Relaxed structures from a DFT study of Zn on Al's site in Y3Al5O12 (Ia-3d)

They can include metastable forms and reference structures, such as a clean host or a free molecule. Learned potentials proposed many of the starting structures, and made any amorphous part.

A periodic cell (Al19O48Y12Zn, charge -1), relaxed in r2SCAN:
80
Lattice="6.0052 6.0052 -6.0052 6.0052 6.0052 6.0052 6.0052 -6.0052 -6.0052" pbc="T T T"
O 11.632 0.718 -10.095
Al 10.507 0.011 -8.967
O 13.241 2.418 -8.633
O 9.352 1.214 -8.379
Al 12.014 3.004 -7.518
O 8.422 3.383 -7.213
O 7.787 -0.391 -6.611
O 6.723 -4.088 -6.386
O 11.409 1.781 -6.399
O 12.608 4.216 -6.376
Al 9.011 -1.51 -6.006
Al 6.006 0 -6.007
Y 8.999 1.496 -6.006
Al 9.052 4.498 -5.994
Y 15.031 4.513 -6.02
Zn 6.006 6.003 -6.003
O 6.638 1.768 -5.637
O 10.222 -0.369 -5.411
O 13.778 6.376 -5.374
O 7.923 5.626 -5.292
O 8.425 -2.625 -4.779
O 14.414 2.638 -4.788
O 9.641 3.345 -4.792
Y 6.022 -3.018 -4.512
Al 5.993 2.96 -4.5
Y 12.011 2.992 -4.512
O 6.377 -0.595 -4.218
O 12.383 0.633 -4.241
O 11.619 5.402 -4.226
O 8.642 1.219 -3.605
O 15.394 4.8 -3.59
O 9.385 7.234 -3.59
O 7.212 3.589 -3.384
O 13.23 8.408 -3.371
O 4.792 2.37 -3.346
Al 3.004 -3.003 -3.005
Y 4.514 -0.001 -2.996
Al 7.517 -0.002 -3.006
Y 10.519 -0.011 -2.987
Al 3.004 3.003 -3.005
Al 9.008 3.003 -3.004
Y 7.5 6.021 -3.02
Al 10.5 6.007 -3.004
Y 13.505 6.005 -3.014
O 13.226 3.635 -2.663
O 4.788 -2.403 -2.638
O 10.805 2.417 -2.624
O 8.634 -1.228 -2.419
O 2.626 1.206 -2.419
O 9.374 4.787 -2.404
O 6.398 0.603 -1.783
O 5.638 5.371 -1.769
O 11.641 6.601 -1.791
Y 6.005 3.012 -1.496
Al 12.025 3.045 -1.509
Y 11.999 9.026 -1.496
O 8.376 2.661 -1.216
O 3.604 3.369 -1.221
O 9.595 8.633 -1.231
O 10.097 0.38 -0.717
O 4.239 -0.37 -0.635
O 7.797 6.374 -0.598
O 11.379 4.237 -0.371
Al 6.006 0.001 -0.001
Y 2.987 1.495 0.011
Al 8.966 1.507 -0.015
Y 9.02 4.51 -0.002
Al 6.007 6.005 -0.002
Al 9.008 7.518 -0.004
O 5.41 1.79 0.367
O 6.61 4.224 0.39
O 11.298 10.097 0.378
O 10.23 6.397 0.601
O 9.596 2.622 1.206
Al 6.004 3.001 1.509
O 8.668 4.791 2.369
O 4.777 3.588 2.624
Al 3.004 3.003 3
Al 7.514 5.993 2.958
O 6.387 5.289 4.087

A periodic cell (Al19O48Y12Zn, charge +1, atomic moments summing to 1.8 μB), relaxed in r2SCAN:
80
Lattice="6.0052 6.0052 -6.0052 6.0052 6.0052 6.0052 6.0052 -6.0052 -6.0052" pbc="T T T"
O 11.648 0.658 -10.147
Al 10.489 -0.012 -8.973
O 13.226 2.404 -8.64
O 9.368 1.216 -8.394
Al 12.007 3.001 -7.505
O 8.395 3.374 -7.223
O 7.79 -0.371 -6.613
O 6.662 -4.14 -6.375
O 11.405 1.785 -6.377
O 12.613 4.216 -6.375
Al 9.007 -1.496 -6.009
Al 6.006 0 -6.008
Y 9.009 1.497 -6.01
Al 9.045 4.482 -6.02
Y 14.972 4.487 -6.006
O 6.616 1.779 -5.636
O 10.223 -0.367 -5.403
O 7.868 5.639 -5.353
O 13.791 6.377 -5.398
O 8.413 -2.632 -4.792
O 14.407 2.626 -4.789
O 9.624 3.362 -4.792
Y 6.005 -2.958 -4.491
Al 6.02 2.967 -4.481
Y 12.009 3.003 -4.508
O 6.375 -0.601 -4.22
O 12.384 0.613 -4.228
O 11.641 5.402 -4.223
O 8.632 1.22 -3.612
O 15.389 4.788 -3.618
O 9.379 7.22 -3.605
O 4.791 2.387 -3.362
O 7.223 3.618 -3.375
O 13.23 8.4 -3.381
Y 10.492 0 -3.05
Al 3.004 -3.003 -3.004
Y 4.508 0.004 -3.005
Al 7.505 0.004 -3.003
Al 3.004 3.003 -3.004
Al 9.009 3.003 -3.004
Y 7.528 6.006 -2.959
Al 10.512 6.002 -3.007
Y 13.509 6 -3.006
O 4.788 -2.395 -2.628
O 10.795 2.387 -2.634
O 13.228 3.618 -2.645
O 8.639 -1.214 -2.404
O 2.63 1.217 -2.389
O 9.385 4.786 -2.396
O 6.377 0.604 -1.786
O 5.636 5.394 -1.78
O 11.643 6.607 -1.79
Y 6.01 3.004 -1.498
Al 11.997 3.039 -1.527
Y 12.012 8.963 -1.522
O 8.394 2.643 -1.217
O 3.611 3.379 -1.219
O 9.605 8.638 -1.218
O 10.149 0.367 -0.656
O 4.228 -0.371 -0.612
O 7.796 6.373 -0.605
O 11.402 4.227 -0.373
Zn 0.001 0 -0.001
Al 6.006 0 -0.002
Y 3.046 1.517 -0.001
Al 8.974 1.525 0.012
Y 9.01 4.506 0.001
Al 6.007 6.006 -0.001
Al 9.011 7.504 0
O 5.405 1.79 0.366
O 6.614 4.221 0.369
O 11.357 10.145 0.366
O 10.228 6.377 0.604
O 9.624 2.631 1.216
Al 6.012 3.005 1.496
O 8.65 4.79 2.386
O 4.792 3.603 2.629
Al 3.004 3.003 3
Al 7.53 6.018 2.965
O 6.372 5.348 4.139

A periodic cell (Al19O48Y12Zn, atomic moments summing to 0.9 μB), relaxed in r2SCAN:
80
Lattice="6.0052 6.0052 -6.0052 6.0052 6.0052 6.0052 6.0052 -6.0052 -6.0052" pbc="T T T"
O 11.644 0.695 -10.116
Al 10.499 0.003 -8.971
O 13.239 2.415 -8.629
O 9.361 1.217 -8.383
Al 12.012 3.006 -7.508
O 8.412 3.381 -7.216
O 7.79 -0.378 -6.608
O 6.684 -4.13 -6.375
O 11.408 1.785 -6.387
O 12.614 4.219 -6.373
Zn 6.006 -6.003 -6.003
Al 9.009 -1.504 -6.005
Al 6.008 0.002 -6.005
Y 9.008 1.498 -6.006
Al 9.046 4.495 -6.004
Y 15.003 4.507 -6.01
O 6.625 1.779 -5.636
O 10.223 -0.369 -5.402
O 13.785 6.38 -5.385
O 7.89 5.637 -5.322
O 8.412 -2.629 -4.785
O 14.412 2.633 -4.787
O 9.633 3.358 -4.79
Y 6.009 -2.996 -4.494
Al 6.01 2.972 -4.491
Y 12.012 2.998 -4.51
O 6.378 -0.598 -4.217
O 12.384 0.625 -4.234
O 11.632 5.404 -4.222
O 8.637 1.222 -3.608
O 15.391 4.796 -3.601
O 9.383 7.228 -3.595
O 4.792 2.384 -3.358
O 7.22 3.605 -3.377
O 13.229 8.407 -3.373
Al 3.005 -3.001 -3.002
Y 4.514 0.003 -2.998
Al 7.512 0.004 -3.002
Y 10.509 -0.004 -3.013
Al 3.004 3.004 -3.003
Al 9.01 3.005 -3.002
Y 7.508 6.014 -2.991
Al 10.509 6.006 -3.002
Y 13.51 6.006 -3.007
O 4.789 -2.398 -2.63
O 10.8 2.405 -2.629
O 13.226 3.625 -2.647
O 8.636 -1.219 -2.409
O 2.629 1.212 -2.405
O 9.382 4.788 -2.397
O 6.388 0.606 -1.782
O 5.634 5.383 -1.771
O 11.643 6.606 -1.787
Y 6.008 3.01 -1.497
Al 12.01 3.036 -1.513
Y 12.011 9.006 -1.507
O 8.386 2.652 -1.215
O 3.607 3.375 -1.219
O 9.608 8.638 -1.218
O 10.13 0.374 -0.683
O 4.235 -0.369 -0.62
O 7.797 6.376 -0.602
O 11.395 4.23 -0.368
Al 6.008 0.002 0
Y 3.017 1.504 0.006
Al 8.975 1.516 0
Y 9.013 4.509 0.002
Al 6.007 6.007 0
Al 9.011 7.511 0.001
O 5.405 1.791 0.369
O 6.611 4.225 0.382
O 11.336 10.139 0.372
O 10.23 6.386 0.603
O 9.607 2.63 1.213
Al 6.008 3.004 1.504
O 8.659 4.793 2.38
O 4.782 3.595 2.626
Al 3.005 3.005 3.004
Al 7.518 6.005 2.966
O 6.377 5.318 4.115

A periodic cell (Al19O48Y12Zn, charge -1), relaxed in r2SCAN:
80
Lattice="6.0052 6.0052 -6.0052 6.0052 6.0052 6.0052 6.0052 -6.0052 -6.0052" pbc="T T T"
O 11.639 0.592 -10.23
Al 10.509 0 -9.008
O 13.202 2.413 -8.642
O 9.38 1.221 -8.416
Al 11.995 3.001 -7.514
O 8.408 3.366 -7.223
O 7.818 -0.366 -6.598
O 6.605 -4.219 -6.37
O 11.395 1.799 -6.369
O 12.646 4.208 -6.422
Al 9.024 -1.495 -6.008
Al 6.027 0.017 -6
Al 12.013 0.009 -6.004
Y 9.008 1.506 -6.003
Al 9.011 4.499 -6.006
Y 15.011 4.5 -6.008
Al 6.008 5.997 -6.008
Al 12.031 5.989 -6.013
O 6.641 1.798 -5.59
O 10.234 -0.364 -5.397
O 7.782 5.614 -5.418
O 13.822 6.372 -5.416
O 8.374 -2.586 -4.8
O 14.414 2.638 -4.789
O 9.6 3.376 -4.778
Y 6.006 -3 -4.507
Al 5.99 3.005 -4.497
Y 12.01 3.038 -4.502
O 11.762 5.311 -4.29
O 6.37 -0.598 -4.214
O 12.382 0.601 -4.217
O 9.257 7.29 -3.698
O 8.644 1.209 -3.603
O 15.386 4.783 -3.596
O 4.78 2.393 -3.367
O 7.197 3.595 -3.369
O 13.236 8.419 -3.394
Al 8.988 -2.997 -3.02
Y 4.498 -0.001 -3.004
Al 7.507 -0.001 -3.003
Y 10.517 0 -3.004
Al 3.001 3 -2.994
Al 8.988 2.996 -2.988
Y 7.541 6.008 -3.003
Zn 10.51 6.006 -3.005
Y 13.479 6.004 -3.005
O 4.779 -2.394 -2.639
O 10.792 2.4 -2.626
O 13.237 3.591 -2.612
O 8.645 -1.21 -2.404
O 2.632 1.213 -2.403
O 9.258 4.719 -2.31
O 6.37 0.599 -1.793
O 5.634 5.412 -1.782
O 11.762 6.699 -1.718
Y 6.007 3 -1.498
Al 12.008 3.004 -1.497
Y 12.01 8.973 -1.505
O 8.373 2.586 -1.207
O 3.619 3.365 -1.204
O 9.6 8.635 -1.229
O 4.221 -0.377 -0.604
O 10.234 0.364 -0.61
O 7.783 6.395 -0.589
O 11.419 4.232 -0.374
Y 3.004 1.498 0.035
Al 9.024 1.494 0.001
Y 9.009 4.505 -0.035
Al 9.01 7.512 -0.002
O 5.414 1.774 0.372
O 6.605 4.22 0.363
O 11.395 10.211 0.362
O 10.227 6.383 0.6
O 9.624 2.64 1.203
Al 6.003 3.002 1.495
O 8.637 4.791 2.402
O 4.786 3.604 2.625
Al 9.006 3.004 2.993
Al 7.506 6.005 3.002
O 6.376 5.405 4.215

A periodic cell (Al19O48Y12Zn, charge +1, atomic moments summing to 1.8 μB), relaxed in r2SCAN:
80
Lattice="6.0052 6.0052 -6.0052 6.0052 6.0052 6.0052 6.0052 -6.0052 -6.0052" pbc="T T T"
O 11.634 0.608 -10.224
Al 10.505 0 -9.008
Al 9.006 2.998 -9.002
O 13.221 2.404 -8.646
O 9.371 1.211 -8.399
Al 12.003 2.995 -7.511
O 8.406 3.369 -7.216
O 7.798 -0.374 -6.592
O 6.611 -4.211 -6.378
O 11.399 1.785 -6.377
O 12.633 4.212 -6.405
Al 9.021 -1.507 -6.007
Al 6.019 -0.001 -5.956
Y 9.013 1.504 -6.001
Al 9.008 4.508 -6.006
Y 15.018 4.502 -6.012
O 6.628 1.792 -5.61
O 10.226 -0.373 -5.399
O 7.786 5.632 -5.402
O 13.807 6.381 -5.422
O 8.399 -2.63 -4.781
O 14.412 2.637 -4.795
O 9.625 3.392 -4.781
Y 5.989 -3.01 -4.509
Al 5.999 3.01 -4.502
Y 12.037 2.978 -4.514
O 11.723 5.372 -4.304
O 6.382 -0.624 -4.204
O 12.379 0.603 -4.22
O 9.278 7.272 -3.687
O 8.648 1.206 -3.619
O 15.378 4.793 -3.613
O 4.787 2.404 -3.372
O 7.218 3.601 -3.368
O 13.225 8.391 -3.373
Al 9.002 -2.97 -2.983
Y 4.5 -0.001 -3.005
Al 7.516 0 -3.004
Y 10.518 0 -3
Al 9.003 2.97 -3.022
Al 15.012 3.006 -3.009
Y 7.474 6.005 -3.001
Zn 10.512 6 -3.003
Y 13.525 6.003 -3.01
O 4.785 -2.405 -2.635
O 10.799 2.408 -2.642
O 13.226 3.619 -2.634
O 8.648 -1.206 -2.391
O 2.633 1.217 -2.412
O 9.277 4.74 -2.315
O 6.382 0.623 -1.805
O 5.629 5.397 -1.787
O 11.729 6.642 -1.708
Y 5.993 3.009 -1.501
Al 12.009 3.012 -1.503
Y 12.031 9.038 -1.492
O 8.4 2.629 -1.226
O 3.606 3.37 -1.218
O 9.625 8.618 -1.225
O 4.221 -0.371 -0.616
O 10.229 0.372 -0.607
O 7.784 6.38 -0.602
O 11.401 4.23 -0.372
Al 6.025 0 -0.051
Al 12.01 0.003 -0.001
Y 2.99 1.491 -0.047
Al 9.024 1.506 -0.002
Y 8.992 4.513 0.045
Al 6.003 6.003 -0.001
Al 9.007 7.504 0
O 5.397 1.775 0.368
O 6.609 4.212 0.371
O 11.401 10.226 0.372
O 10.223 6.376 0.614
O 9.61 2.634 1.218
Al 6.004 2.992 1.501
O 8.636 4.787 2.41
O 4.793 3.598 2.638
Al 7.504 6.006 3.002
O 6.376 5.402 4.219

A periodic cell (Al19O48Y12Zn, charge +3), relaxed in r2SCAN:
80
Lattice="6.0052 6.0052 -6.0052 6.0052 6.0052 6.0052 6.0052 -6.0052 -6.0052" pbc="T T T"
O 11.674 0.624 -10.209
Al 10.528 0.009 -9.015
Al 9.032 3.015 -8.985
O 13.299 2.401 -8.639
O 9.386 1.211 -8.39
Al 12.022 3.005 -7.505
O 8.426 3.361 -7.196
O 7.856 -0.396 -6.523
O 6.614 -4.194 -6.391
O 11.412 1.759 -6.404
O 12.516 4.243 -6.295
Y 9.029 1.486 -6
Al 9.039 4.519 -6.015
Y 15.006 4.505 -5.968
Al 17.99 6.024 -5.985
Al 9.06 -1.535 -5.946
Al 6.11 0.039 -5.919
O 6.668 1.805 -5.559
O 7.826 5.662 -5.382
O 13.689 6.346 -5.356
O 10.257 -0.391 -5.349
O 14.407 2.636 -4.816
O 9.68 3.438 -4.752
O 8.51 -2.757 -4.737
Y 6.003 -3.02 -4.512
Y 12.05 2.828 -4.518
Al 5.984 3.023 -4.498
O 11.042 5.713 -4.258
O 6.401 -0.645 -4.212
O 12.38 0.594 -4.211
O 9.955 6.542 -4.126
O 8.663 1.231 -3.643
O 15.39 4.823 -3.64
O 4.759 2.412 -3.392
O 7.201 3.605 -3.382
O 13.239 8.43 -3.391
Y 4.49 0.033 -3.073
Y 10.521 0.042 -2.952
Al 7.505 0.06 -3.035
Al 8.957 2.95 -2.983
Al 15.012 3.049 -3.046
Y 7.488 5.964 -2.962
Y 13.586 6.098 -2.987
Al 8.966 -2.779 -2.921
O 4.82 -2.417 -2.652
O 13.145 3.73 -2.722
O 10.789 2.392 -2.627
O 2.59 1.27 -2.448
O 8.613 -1.12 -2.341
O 9.129 4.643 -2.256
Zn 10.669 5.537 -2.172
O 6.357 0.653 -1.857
O 5.65 5.392 -1.799
O 11.903 6.74 -1.67
Y 5.976 3.043 -1.528
Al 12.029 3.008 -1.529
Y 12.053 9.038 -1.484
O 3.565 3.409 -1.252
O 9.597 8.61 -1.273
O 8.335 2.551 -1.19
O 4.197 -0.349 -0.726
O 10.196 0.366 -0.553
O 7.782 6.377 -0.598
O 11.411 4.275 -0.453
Al 5.973 0.058 -0.173
Y 2.96 1.503 -0.191
Al 8.959 1.471 0.047
Al 6.002 5.99 -0.001
Al 9.013 7.498 -0.017
Y 8.896 4.463 0.108
O 5.399 1.817 0.306
O 6.593 4.222 0.378
O 11.401 10.236 0.367
O 10.239 6.356 0.559
O 9.61 2.614 1.23
Al 5.986 2.998 1.498
O 8.645 4.794 2.429
O 4.764 3.573 2.653
Al 7.505 6.003 3.011
O 6.384 5.427 4.246

A periodic cell (Al19O48Y12Zn, atomic moments summing to 0.9 μB), relaxed in r2SCAN:
80
Lattice="6.0052 6.0052 -6.0052 6.0052 6.0052 6.0052 6.0052 -6.0052 -6.0052" pbc="T T T"
O 11.647 0.6 -10.228
Al 10.512 -0.003 -9.015
O 13.219 2.404 -8.657
O 9.377 1.211 -8.414
Al 12.006 2.993 -7.521
O 8.411 3.364 -7.221
O 7.803 -0.361 -6.608
O 6.612 -4.217 -6.378
O 11.402 1.788 -6.382
O 12.641 4.206 -6.419
Al 9.018 -1.495 -6.019
Al 6.021 0.005 -5.979
Y 9.013 1.505 -6.008
Al 9.011 4.5 -6.006
Y 15.019 4.495 -6.014
O 6.636 1.794 -5.606
O 10.23 -0.367 -5.411
O 7.791 5.627 -5.406
O 13.812 6.361 -5.416
O 8.382 -2.596 -4.805
O 14.417 2.634 -4.801
O 9.616 3.378 -4.78
Y 6.004 -3.002 -4.52
Al 6.001 3.007 -4.503
Y 12.026 2.995 -4.517
O 11.741 5.327 -4.305
O 6.371 -0.609 -4.213
O 12.384 0.596 -4.224
O 9.285 7.295 -3.692
O 8.648 1.203 -3.617
O 15.384 4.787 -3.61
O 4.791 2.398 -3.373
O 7.215 3.596 -3.368
O 13.233 8.399 -3.384
Al 8.998 -2.975 -3.018
Y 4.495 -0.003 -3.009
Al 7.51 -0.002 -3.008
Y 10.521 -0.003 -3.009
Al 8.998 2.97 -2.997
Y 7.517 6.001 -3.007
Zn 10.516 6.002 -3.006
Y 13.51 6 -3.015
O 4.789 -2.405 -2.645
O 10.801 2.396 -2.638
O 13.233 3.606 -2.634
O 8.647 -1.208 -2.401
O 2.636 1.215 -2.413
O 9.286 4.711 -2.325
O 6.371 0.602 -1.802
O 5.64 5.402 -1.794
O 11.746 6.679 -1.714
Y 6.007 2.997 -1.499
Al 12.015 3.005 -1.507
Y 12.022 9.015 -1.501
O 8.382 2.589 -1.211
O 3.614 3.371 -1.219
O 9.615 8.626 -1.236
O 4.219 -0.376 -0.612
O 10.233 0.36 -0.608
O 7.788 6.38 -0.61
O 11.411 4.228 -0.383
Al 0.006 -0.004 -0.006
Al 6.023 -0.011 -0.034
Y 2.999 1.505 -0.011
Al 9.02 1.489 0.001
Y 9.001 4.495 -0.004
Al 6.008 6.004 -0.006
Al 9.011 7.503 -0.012
O 5.405 1.773 0.369
O 6.61 4.213 0.362
O 11.404 10.218 0.364
O 10.224 6.373 0.599
O 9.62 2.628 1.207
Al 6.009 2.995 1.495
O 8.64 4.784 2.399
O 4.795 3.604 2.625
Al 9.01 2.999 2.997
Al 7.511 6.002 2.996
Al 9.011 9.005 2.996
O 6.379 5.404 4.212

A periodic cell (Al19O48Y12Zn, charge +2, atomic moments summing to 0.9 μB), relaxed in r2SCAN:
80
Lattice="6.0052 6.0052 -6.0052 6.0052 6.0052 6.0052 6.0052 -6.0052 -6.0052" pbc="T T T"
Al 12.001 0.006 -11.99
O 11.664 0.621 -10.211
Al 10.518 0.013 -9.013
Al 9.024 3.016 -8.989
O 13.296 2.401 -8.646
O 9.373 1.213 -8.391
Al 12.021 3.008 -7.51
O 8.416 3.375 -7.205
O 7.851 -0.399 -6.523
O 6.615 -4.198 -6.396
O 11.415 1.763 -6.41
O 12.524 4.243 -6.307
Al 9.058 -1.53 -5.952
Y 9.021 1.501 -5.986
Al 9.029 4.517 -5.996
Y 15.007 4.504 -5.962
Al 6.119 0.046 -5.921
O 6.667 1.808 -5.551
O 10.252 -0.38 -5.358
O 7.825 5.677 -5.364
O 13.703 6.339 -5.362
O 14.408 2.632 -4.814
O 9.664 3.41 -4.765
O 8.509 -2.755 -4.74
Y 6 -3.019 -4.516
Y 12.02 2.853 -4.527
Al 5.981 3.019 -4.499
O 11.181 5.767 -4.252
O 6.402 -0.647 -4.215
O 12.373 0.608 -4.209
O 10.063 6.524 -4.102
O 8.661 1.224 -3.628
O 15.382 4.823 -3.632
O 4.755 2.411 -3.388
O 7.192 3.605 -3.383
O 13.236 8.435 -3.401
Y 4.498 0.024 -3.073
Y 10.517 0.039 -2.957
Al 7.502 0.055 -3.033
Al 8.954 2.958 -2.984
Al 15.008 3.048 -3.043
Y 7.492 5.955 -2.97
Y 13.556 6.096 -2.986
Al 8.966 -2.779 -2.923
O 4.818 -2.414 -2.655
O 13.145 3.716 -2.724
O 10.786 2.393 -2.626
O 2.593 1.262 -2.446
O 8.613 -1.128 -2.341
O 9.114 4.649 -2.245
Zn 10.648 5.551 -2.129
O 6.35 0.64 -1.862
O 5.646 5.395 -1.805
O 11.911 6.748 -1.662
Y 5.985 3.04 -1.528
Al 12.023 3.007 -1.529
Y 12.053 9.017 -1.489
O 3.559 3.406 -1.254
O 9.585 8.607 -1.27
O 8.325 2.544 -1.182
O 4.195 -0.35 -0.711
O 10.2 0.363 -0.556
O 7.774 6.38 -0.59
O 11.41 4.263 -0.442
Al 5.98 0.068 -0.175
Y 2.975 1.497 -0.181
Al 8.961 1.471 0.041
Al 5.996 5.994 -0.002
Al 9.009 7.492 -0.015
Y 8.885 4.451 0.077
O 5.406 1.832 0.279
O 6.587 4.232 0.383
O 11.396 10.229 0.363
O 10.241 6.355 0.558
O 9.611 2.614 1.23
Al 5.978 2.997 1.492
O 8.643 4.799 2.419
O 4.757 3.56 2.655
Al 7.499 6.003 3.008
O 6.378 5.423 4.237

A periodic cell (Al39O96Y24Zn, charge -1), relaxed in r2SCAN:
160
Lattice="0 0 -12.0104 0 12.0104 0 12.0104 0 0" pbc="T T T"
Y 3.007 1.507 -11.97
Y 9.006 4.509 -12.004
Al 6.001 6.012 -12.008
Y 3.005 7.514 -12.003
Y 9.005 10.516 -12.008
Al 0.008 12.009 -12.009
O 0.594 7.794 -11.653
O 11.393 10.219 -11.651
O 5.41 1.782 -11.64
O 6.603 4.219 -11.645
O 7.823 0.385 -11.438
O 4.215 5.645 -11.413
O 10.216 6.379 -11.414
O 1.782 11.626 -11.425
O 9.626 2.643 -10.799
O 2.357 3.433 -10.804
O 8.4 8.641 -10.797
O 3.598 9.379 -10.79
Y 0.003 3 -10.502
Al 5.996 3.004 -10.507
Y 6.001 9.048 -10.515
Al 11.985 8.999 -10.519
O 5.768 11.32 -10.302
O 11.64 0.6 -10.227
O 0.355 5.415 -10.225
O 6.371 6.602 -10.225
O 3.24 1.294 -9.698
O 8.634 4.795 -9.617
O 2.626 7.213 -9.621
O 9.378 10.791 -9.608
O 7.226 2.416 -9.393
O 4.78 3.613 -9.38
O 10.778 8.391 -9.382
O 1.185 9.581 -9.393
Y 1.533 0 -9.009
Zn 4.504 -0.001 -9.008
Y 7.475 0 -9.009
Al 10.509 0 -9.008
Al 2.977 3.012 -9.02
Al 9.001 3.001 -9.01
Al 1.492 6.005 -9.008
Y 4.503 6.005 -9.007
Al 7.499 6.005 -9.008
Y 10.501 6.006 -9.007
Al 2.977 8.999 -8.995
Al 9 9.009 -9.006
O 1.185 2.43 -8.623
O 10.778 3.621 -8.634
O 4.779 8.398 -8.636
O 7.226 9.594 -8.624
O 9.378 1.219 -8.408
O 2.626 4.798 -8.395
O 8.634 7.216 -8.399
O 3.24 10.717 -8.317
O 6.371 5.409 -7.791
O 0.355 6.596 -7.791
O 11.64 11.41 -7.789
O 5.769 0.691 -7.715
Y 6.001 2.963 -7.501
Al 11.985 3.012 -7.497
Y 0.003 9.01 -7.513
Al 5.995 9.007 -7.509
O 3.598 2.632 -7.227
O 8.4 3.369 -7.219
O 2.357 8.578 -7.211
O 9.625 9.367 -7.217
O 1.782 0.384 -6.592
O 10.216 5.632 -6.602
O 4.215 6.366 -6.602
O 7.823 11.625 -6.579
O 11.393 1.791 -6.365
O 0.594 4.217 -6.363
O 6.603 7.792 -6.371
O 5.41 10.229 -6.376
Al 0.008 0.002 -6.007
Al 6.031 0.013 -5.996
Al 3.012 1.498 -6.005
Y 9.005 1.494 -6.008
Y 3.005 4.497 -6.013
Al 9 4.498 -6.002
Al 6.001 5.999 -6.008
Al 12.006 6.001 -6.001
Al 2.994 7.49 -5.993
Y 9.006 7.502 -6.012
Y 3.008 10.503 -6.045
Al 9.033 10.499 -5.996
O 6.651 1.796 -5.576
O 5.399 4.21 -5.633
O 11.409 7.787 -5.634
O 0.608 10.221 -5.639
O 4.228 0.372 -5.395
O 7.789 5.634 -5.398
O 1.784 6.356 -5.386
O 10.24 11.636 -5.387
O 2.405 2.637 -4.79
O 9.61 3.374 -4.784
O 3.609 8.636 -4.798
O 8.414 9.366 -4.791
Y 0.002 2.996 -4.5
Al 6.013 3.014 -4.487
Al 0.008 9.005 -4.51
Y 6.003 9.016 -4.512
O 0.374 0.609 -4.213
O 11.639 5.395 -4.213
O 5.635 6.605 -4.219
O 6.382 11.398 -4.21
O 8.653 1.217 -3.593
O 3.373 4.789 -3.603
O 9.379 7.215 -3.613
O 2.638 10.793 -3.599
O 4.793 2.406 -3.363
O 7.224 3.622 -3.353
O 1.219 8.4 -3.374
O 10.803 9.605 -3.376
Al 1.51 0 -3.003
Y 4.505 0 -3.003
Al 7.516 0 -3.002
Y 10.518 0.001 -3.003
Al 3.007 3 -2.996
Al 9.012 3.007 -2.999
Y 1.502 6.005 -3.003
Al 4.504 6.005 -3.003
Y 7.506 6.005 -3.003
Al 10.509 6.005 -3.003
Al 3.007 9.011 -3.009
Al 9.012 9.004 -3.007
O 7.224 8.388 -2.652
O 10.803 2.406 -2.63
O 1.22 3.61 -2.632
O 4.793 9.605 -2.642
O 2.638 1.217 -2.406
O 9.379 4.795 -2.393
O 3.373 7.222 -2.403
O 8.653 10.794 -2.411
O 6.382 0.614 -1.795
O 5.635 5.405 -1.786
O 11.639 6.615 -1.793
O 0.374 11.402 -1.792
Al 0.008 3.006 -1.496
Y 6.003 2.995 -1.494
Y 0.003 9.014 -1.506
Al 6.014 8.996 -1.518
O 8.415 2.645 -1.214
O 3.609 3.375 -1.208
O 9.61 8.636 -1.221
O 2.405 9.373 -1.216
O 10.24 0.374 -0.618
O 1.784 5.654 -0.62
O 7.789 6.377 -0.608
O 4.229 11.639 -0.61
O 0.608 1.79 -0.367
O 11.409 4.224 -0.371
O 5.399 7.8 -0.372
O 6.651 10.214 -0.43
Al 9.034 1.512 -0.009
Al 2.995 4.521 -0.012
Al 12.006 6.009 -0.004
Al 9 7.512 -0.003
Al 3.013 10.512 -0.001
Al 6.032 11.998 -0.01
